Crystal record: Ba4TiCr3O12 (Cmmm)

The starting structure is that of Sr4HfTi3O12 (Cmmm), with Ti replaced by Cr, Hf replaced by Ti, and Sr replaced by Ba.

VASP relaxed the atoms and the lattice in PBE+U, with PBE PAW potentials (O, Ti_pv, Cr_pv, Ba_sv_GW), a 520 eV cutoff, Gaussian smearing of 0.05 eV, U = 3.7 eV on Cr d and 3×3×6 k-points along the computed cell's own vectors. r2SCAN was run once at that geometry, with no U, from the same starting spins. Its potential for Cr has the 3p shell in the core. The spins are collinear and spin–orbit coupling is left out, so no moment has an orbital part. An atom's moment is the part within a sphere round it, so the atoms' moments needn't add up to the cell's. In a test, such moments on V to Ni lay typically 0.2 to 0.4 μB from measured ordered moments. In a test, a search of spin orders like the one below ended with antiparallel spins for three in four known antiferromagnets, and with parallel ones for seven in eight ferromagnets.

Computing times, on virtual CPUs of a shared server
Method | k-points | Work | Runs | Total CPU time
PBE+U (VASP) | 3×3×6 | 1 cell of 20 atoms, relaxed | 6 | 5.7 h
r2SCAN (VASP) | 3×3×6 | 1 cell of 20 atoms, fixed geometry | 1 | 65 min
A total includes any relaxation, mostly from another method's geometry, and further runs for band edges, spin states, other properties or references, whose cells and meshes can differ.

In a metal, r2SCAN tends to overstate moments. The PBE+U formation energy is against the pure elements, each relaxed by the same method but with no U on Cr. It includes the fitted corrections of Wang et al. (2021) that the Materials Project uses: −0.687 eV for each O and −1.999 eV for each Cr. In a test on known compounds, such values lay typically 0.05 eV per atom from measured enthalpies, and over 0.18 in one case of ten. It doesn't show whether the crystal is stable against other compounds.

The crystal is orthorhombic (Cmmm). Its 20-atom cell in extended XYZ format, in Å:
20
Lattice="3.9906 -8.0303 0 3.9906 8.0303 0 0 0 3.9708" pbc="T T T"
O 3.991 1.918 0
O 3.991 -1.918 0
O 3.991 -6.014 0
O 3.991 6.014 0
O 1.995 -4.015 0
O 6.003 0 0
O 1.995 4.015 0
O 1.978 0 0
O 3.991 3.984 1.985
O 3.991 0 1.985
O 3.991 -3.984 1.985
O 0 0 1.985
Ti 0 0 0
Cr 3.991 4.033 0
Cr 3.991 0 0
Cr 3.991 -4.033 0
Ba 5.981 1.997 1.985
Ba 5.981 -1.997 1.985
Ba 2 1.997 1.985
Ba 2 -1.997 1.985

Spin moments in μB, in the same order of atoms:
PBE+U: −0.11 −0.11 −0.04 −0.04 −0.13 −0.03 −0.13 −0.03 −0.12 −0.07 −0.12 −0.01 0.01 2.43 2.09 2.43 −0.01 −0.01 −0.01 −0.01
r2SCAN: −0.10 −0.10 −0.01 −0.01 −0.07 0.00 −0.07 0.00 −0.07 −0.04 −0.07 0.00 0.02 2.25 1.91 2.25 −0.01 −0.01 −0.01 −0.01

Property | Method and value
Net spin moment of the 20-atom cell | PBE+U gives 6.05 μB, r2SCAN gives 6.00 μB
Formation energy | PBE+U gives −2.770 eV/atom
Volume | PBE+U gives 12.72 Å³ per atom

In PBE+U the state given has parallel spins, and no gap or one of under 0.1 eV. Its spins started with sizes of 0.6 μB on Ti and 4 μB on Cr. The crystal was first relaxed from a start with parallel spins, and two other patterns of signs were then tried at that geometry. The first state is the one given. The nearest other had antiparallel spins that don't cancel, with a net moment of 2.58 μB for this cell, and lay 5 meV per atom of Cr above it. So small a difference leaves the true order open. The relaxation kept the symmetry of the atoms and their starting spins. Any distortions of under 0.02 Å were then averaged out.